Relaxed structures: LiHg

Films of LiHg with (110) faces were cut to different thicknesses. Each has the bulk's composition, and bare surfaces. The in-plane lattice was held at the bulk's, and all atoms relaxed.

The (110) surface of LiHg (Pm-3m), 4.6 Å film, relaxed in r2SCAN (VASP):
4
Lattice="3.2902 0 0 0 4.6531 0 0 0 15.3043" pbc="T T F"
Li 1.645 0 6.162
Hg 0 2.327 6.681
Hg 0 0 8.623
Li 1.645 2.327 9.142

The (110) surface of LiHg (Pm-3m), 4.6 Å film, relaxed in PBEsol (VASP):
4
Lattice="3.2588 0 0 0 4.6086 0 0 0 15.3043" pbc="T T F"
Li 1.629 0 6.151
Hg 0 2.304 6.69
Hg 0 0 8.614
Li 1.629 2.304 9.153

The (110) surface of LiHg (Pm-3m), 4.6 Å film, relaxed in LDA (GPAW):
4
Lattice="3.2104 0 0 0 4.5403 0 0 0 15.3043" pbc="T T F"
Li 1.605 0 6.146
Hg 0 2.27 6.726
Hg 0 0 8.579
Li 1.605 2.27 9.159

The (110) surface of LiHg (Pm-3m), 6.9 Å film, relaxed in r2SCAN (VASP):
6
Lattice="3.2902 0 0 0 4.6531 0 0 0 17.6086" pbc="T T F"
Li 1.645 0 6.385
Hg 0 2.327 6.532
Hg 0 0 8.804
Li 1.645 2.327 8.804
Hg 0 2.327 11.077
Li 1.645 0 11.224

The (110) surface of LiHg (Pm-3m), 6.9 Å film, relaxed in PBEsol (VASP):
6
Lattice="3.2588 0 0 0 4.6086 0 0 0 17.6086" pbc="T T F"
Li 1.629 0 6.401
Hg 0 2.304 6.563
Hg 0 0 8.804
Li 1.629 2.304 8.804
Hg 0 2.304 11.046
Li 1.629 0 11.207

The (110) surface of LiHg (Pm-3m), 6.9 Å film, relaxed in LDA (GPAW):
6
Lattice="3.2104 0 0 0 4.5403 0 0 0 17.6086" pbc="T T F"
Li 1.605 0 6.393
Hg 0 2.27 6.621
Hg 0 0 8.804
Li 1.605 2.27 8.804
Hg 0 2.27 10.987
Li 1.605 0 11.215

The (110) surface of LiHg (Pm-3m), 9.2 Å film, relaxed in r2SCAN (VASP):
8
Lattice="3.2902 0 0 0 4.6531 0 0 0 19.9129" pbc="T T F"
Li 1.645 0 6.442
Hg 0 2.327 6.558
Hg 0 0 8.775
Li 1.645 2.327 8.874
Li 1.645 0 11.039
Hg 0 2.327 11.138
Hg 0 0 13.355
Li 1.645 2.327 13.471

The (110) surface of LiHg (Pm-3m), 9.2 Å film, relaxed in PBEsol (VASP):
8
Lattice="3.2588 0 0 0 4.6086 0 0 0 19.9129" pbc="T T F"
Li 1.629 0 6.407
Hg 0 2.304 6.603
Hg 0 0 8.759
Li 1.629 2.304 8.898
Li 1.629 0 11.015
Hg 0 2.304 11.154
Hg 0 0 13.31
Li 1.629 2.304 13.506

The (110) surface of LiHg (Pm-3m), 9.2 Å film, relaxed in LDA (GPAW):
8
Lattice="3.2104 0 0 0 4.5403 0 0 0 19.9129" pbc="T T F"
Li 1.605 0 6.418
Hg 0 2.27 6.688
Hg 0 0 8.761
Li 1.605 2.27 8.933
Li 1.605 0 10.98
Hg 0 2.27 11.152
Hg 0 0 13.225
Li 1.605 2.27 13.495

The (110) surface of LiHg (Pm-3m), 11.5 Å film, relaxed in r2SCAN (VASP):
10
Lattice="3.2902 0 0 0 4.6531 0 0 0 22.2172" pbc="T T F"
Li 1.645 0 6.317
Hg 0 2.327 6.496
Hg 0 0 8.713
Li 1.645 2.327 8.856
Li 1.645 0 11.109
Hg 0 2.327 11.109
Li 1.645 2.327 13.361
Hg 0 0 13.505
Hg 0 2.327 15.721
Li 1.645 0 15.9

The (110) surface of LiHg (Pm-3m), 11.5 Å film, relaxed in PBEsol (VASP):
10
Lattice="3.2588 0 0 0 4.6086 0 0 0 22.2172" pbc="T T F"
Li 1.629 0 6.347
Hg 0 2.304 6.563
Hg 0 0 8.738
Li 1.629 2.304 8.875
Li 1.629 0 11.109
Hg 0 2.304 11.109
Li 1.629 2.304 13.343
Hg 0 0 13.479
Hg 0 2.304 15.654
Li 1.629 0 15.87

The (110) surface of LiHg (Pm-3m), 11.5 Å film, relaxed in LDA (GPAW):
10
Lattice="3.2104 0 0 0 4.5403 0 0 0 22.2172" pbc="T T F"
Li 1.605 0 6.364
Hg 0 2.27 6.661
Hg 0 0 8.759
Li 1.605 2.27 8.92
Li 1.605 0 11.109
Hg 0 2.27 11.109
Li 1.605 2.27 13.298
Hg 0 0 13.459
Hg 0 2.27 15.557
Li 1.605 0 15.853
